Relaxed structures: TiSn3S5Se3

A uniaxial stress strained TiSn3S5Se3 along [1-100]. Positive strain is tensile. Indices refer to the conventional cell of the ordered crystal (P3m1). The atoms and the rest of the lattice relaxed, so that the only stress is the imposed one.

TiSn3S5Se3 (P3m1), relaxed in PBE+D3(BJ) (GPAW):
{"group": "P3m1", "cell": {"a": 3.657, "c": 23.462}, "sites": [["S", "1a", 0, 0, 0.8772], ["S", "1b", "1/3", "2/3", 0.124], ["S", "1b", "1/3", "2/3", 0.6234], ["S", "1c", "2/3", "1/3", 0.2454], ["S", "1c", "2/3", "1/3", 0.9979], ["Se", "1a", 0, 0, 0.3788], ["Se", "1c", "2/3", "1/3", 0.505], ["Se", "1c", "2/3", "1/3", 0.7439], ["Sn", "1a", 0, 0, 0.061], ["Sn", "1b", "1/3", "2/3", 0.3088], ["Sn", "1b", "1/3", "2/3", 0.814], ["Ti", "1a", 0, 0, 0.5707]]}

TiSn3S5Se3 (P3m1), -2.4% uniaxial strain along [1-100], relaxed in PBE+D3(BJ) (GPAW) (doubtful: the cells may differ in a second way, such as a distortion that only some of them made, so their differences needn't come from the stated change):
{"group": "Cm", "cell": {"a": 6.182, "b": 3.68, "c": 23.605, "beta": 90.1}, "sites": [["S", "2a", 0.0029, 0, 0.8771], ["S", "2a", 0.1609, 0.5, 0.9977], ["S", "2a", 0.1724, 0.5, 0.2454], ["S", "2a", 0.3306, 0, 0.124], ["S", "2a", 0.3329, 0, 0.6239], ["Se", "2a", 0.0026, 0, 0.3789], ["Se", "2a", 0.1637, 0.5, 0.5048], ["Se", "2a", 0.173, 0.5, 0.7437], ["Sn", "2a", 0.3376, 0, 0.8138], ["Sn", "2a", 0.3378, 0, 0.3089], ["Sn", "2a", 0.4957, 0.5, 0.0609], ["Ti", "2a", 0.4899, 0.5, 0.5708]]}

TiSn3S5Se3 (P3m1), -1.2% uniaxial strain along [1-100], relaxed in PBE+D3(BJ) (GPAW) (doubtful: the cells may differ in a second way, such as a distortion that only some of them made, so their differences needn't come from the stated change):
{"group": "Cm", "cell": {"a": 6.258, "b": 3.668, "c": 23.537, "beta": 90.07}, "sites": [["S", "2a", 0.0016, 0, 0.8771], ["S", "2a", 0.1639, 0.5, 0.9978], ["S", "2a", 0.1699, 0.5, 0.2454], ["S", "2a", 0.3321, 0, 0.124], ["S", "2a", 0.3333, 0, 0.6237], ["Se", "2a", 0.0021, 0, 0.3789], ["Se", "2a", 0.1661, 0.5, 0.5049], ["Se", "2a", 0.1696, 0.5, 0.7438], ["Sn", "2a", 0.3354, 0, 0.8139], ["Sn", "2a", 0.3362, 0, 0.3088], ["Sn", "2a", 0.498, 0.5, 0.061], ["Ti", "2a", 0.4917, 0.5, 0.5707]]}

TiSn3S5Se3 (P3m1), +1.2% uniaxial strain along [1-100], relaxed in PBE+D3(BJ) (GPAW) (doubtful: the cells may differ in a second way, such as a distortion that only some of them made, so their differences needn't come from the stated change):
{"group": "Cm", "cell": {"a": 6.41, "b": 3.646, "c": 23.383, "beta": 90.09}, "sites": [["S", "2a", 0.0018, 0, 0.8773], ["S", "2a", 0.1654, 0.5, 0.124], ["S", "2a", 0.1667, 0.5, 0.6232], ["S", "2a", 0.3308, 0, 0.9979], ["S", "2a", 0.3359, 0, 0.2453], ["Se", "2a", 0.002, 0, 0.3787], ["Se", "2a", 0.3342, 0, 0.505], ["Se", "2a", 0.336, 0, 0.744], ["Sn", "2a", 0.1687, 0.5, 0.8142], ["Sn", "2a", 0.1691, 0.5, 0.3086], ["Sn", "2a", 0.498, 0.5, 0.0611], ["Ti", "2a", 0.4913, 0.5, 0.5708]]}

TiSn3S5Se3 (P3m1), +2.4% uniaxial strain along [1-100], relaxed in PBE+D3(BJ) (GPAW) (doubtful: the cells may differ in a second way, such as a distortion that only some of them made, so their differences needn't come from the stated change):
{"group": "Cm", "cell": {"a": 6.486, "b": 3.638, "c": 23.294, "beta": 90.08}, "sites": [["S", "2a", 0.0032, 0, 0.8774], ["S", "2a", 0.1642, 0.5, 0.124], ["S", "2a", 0.1651, 0.5, 0.6229], ["S", "2a", 0.3294, 0, 0.998], ["S", "2a", 0.338, 0, 0.2453], ["Se", "2a", 0.0029, 0, 0.3787], ["Se", "2a", 0.3317, 0, 0.5049], ["Se", "2a", 0.3385, 0, 0.7441], ["Sn", "2a", 0.1704, 0.5, 0.8142], ["Sn", "2a", 0.171, 0.5, 0.3087], ["Sn", "2a", 0.4967, 0.5, 0.0611], ["Ti", "2a", 0.4891, 0.5, 0.5707]]}

TiSn3S5Se3 (P3m1), +2.4% uniaxial strain along [1-100], other dimensions held, relaxed in PBE+D3(BJ) (GPAW) (doubtful: the cells may differ in a second way, such as a distortion that only some of them made, so their differences needn't come from the stated change):
{"group": "Cm", "cell": {"a": 6.486, "b": 3.657, "c": 23.457, "beta": 90.0}, "sites": [["S", "2a", 0.0026, 0, 0.1233], ["S", "2a", 0.1643, 0.5, 0.8766], ["S", "2a", 0.1654, 0.5, 0.3776], ["S", "2a", 0.3303, 0, 0.0015], ["S", "2a", 0.3372, 0, 0.7539], ["Se", "2a", 0.0022, 0, 0.6216], ["Se", "2a", 0.333, 0, 0.4946], ["Se", "2a", 0.3379, 0, 0.2556], ["Sn", "2a", 0.1698, 0.5, 0.186], ["Sn", "2a", 0.1701, 0.5, 0.6911], ["Sn", "2a", 0.4972, 0.5, 0.9389], ["Ti", "2a", 0.4898, 0.5, 0.4293]]}
